Relaxed structures: Ge5SiN8

One point defect at a time was put into Ge5SiN8: Ge vacancy (site 1 of 2); Cu interstitial. The perfect cell has 28 atoms. Its lattice was held, and the atoms relaxed.

A neutral Cu interstitial in Ge5SiN8 (I-4), 28-atom cell, relaxed in PBEsol (GPAW):
29
Lattice="0 0 -6.7413 0 -6.7982 0 -6.7982 0 0" pbc="T T T"
N -0.26 -1.967 -6.165
N -6.699 -4.957 -6.113
Ge -5.091 -5.871 -5.942
N -3.43 -4.823 -5.895
Ge -1.721 -0.9 -5.864
N -3.268 -1.928 -5.794
Ge -6.797 -3.428 -5.106
N -5.687 -0.552 -4.529
N -1.538 -6.652 -4.329
Ge -2.458 -5.033 -4.317
Ge -4.306 -1.846 -4.26
N -1.5 -3.51 -4.068
N -5.271 -3.384 -4.064
Cu -4.518 -6.213 -3.727
Si -0.121 -0.073 -3.346
N -3.282 -1.575 -2.719
N -3.458 -5.17 -2.625
Ge -1.711 -2.536 -2.534
N -6.696 -5.365 -2.407
Ge -5.166 -4.244 -2.44
N -0.197 -1.498 -2.364
Ge -3.388 -0.051 -1.643
N -1.964 -3.561 -1.039
Ge -0.952 -5.111 -0.87
N -4.898 -3.212 -0.937
Ge -5.957 -1.677 -0.845
N -1.861 -6.702 -0.669
N -4.946 -0.145 -0.692
Si -3.378 -3.356 -0.055
